Relaxed structures: Co2Al5

Films of Co2Al5 with (001) faces were cut to different thicknesses. Each has the bulk's composition, and bare surfaces. The in-plane lattice was held at the bulk's, and all atoms relaxed.

Co2Al5 (C2/m), relaxed in LDA (VASP):
{"group": "C2/m", "cell": {"a": 11.64, "b": 2.67, "c": 6.226, "beta": 107.33}, "sites": [["Al", "2d", 0, 0.5, 0.5], ["Al", "4i", 0.0974, 0.5, 0.9339], ["Al", "4i", 0.2228, 0, 0.6685], ["Co", "4i", 0.0917, 0, 0.2583]]}

The (001) surface of Co2Al5 (C2/m), 5.9 Å film, relaxed in LDA (VASP):
7
Lattice="2.6701 0 0 -1.335 5.8194 0 0 0 18.1469" pbc="T T F"
Al 1.335 0.826 6.412
Co 1.335 5.22 7.814
Al 0 3.222 7.899
Al 1.335 0.925 9.073
Al 1.335 4.447 10.248
Co 0 2.449 10.333
Al 1.335 1.024 11.735

The (001) surface of Co2Al5 (C2/m), 11.9 Å film, relaxed in LDA (VASP):
14
Lattice="2.6701 0 0 -1.335 5.8194 0 0 0 24.0804" pbc="T T F"
Al 1.335 0.815 6.567
Al 0 3.272 6.664
Co 1.335 4.98 7.64
Al 1.335 3.202 9.23
Al 1.335 0.305 9.294
Co 0 1.827 10.66
Al 1.335 3.394 12.007
Al 1.335 0.305 12.074
Co 0 1.872 13.42
Al 1.335 3.394 14.786
Al 1.335 0.498 14.851
Co 0 4.538 16.441
Al 0 0.427 17.417
Al 1.335 2.884 17.514

The (001) surface of Co2Al5 (C2/m), 17.8 Å film, relaxed in LDA (VASP):
21
Lattice="2.6701 0 0 -1.335 5.8194 0 0 0 30.0139" pbc="T T F"
Al 1.335 0.966 6.325
Al 0 3.409 7.189
Co 1.335 5.328 7.709
Al 1.335 1.043 9.024
Al 1.335 4.089 9.76
Co 0 2.253 10.659
Al 1.335 0.451 11.65
Al 1.335 3.129 12.425
Co 0 1.261 13.546
Al 0 5.052 14.031
Al 1.335 2.774 15.007
Al 0 0.497 15.983
Co 0 4.287 16.468
Al 1.335 2.42 17.589
Al 1.335 5.098 18.364
Co 0 3.296 19.355
Al 1.335 1.459 20.254
Al 1.335 4.505 20.99
Co 1.335 0.221 22.305
Al 0 2.14 22.825
Al 1.335 4.583 23.689
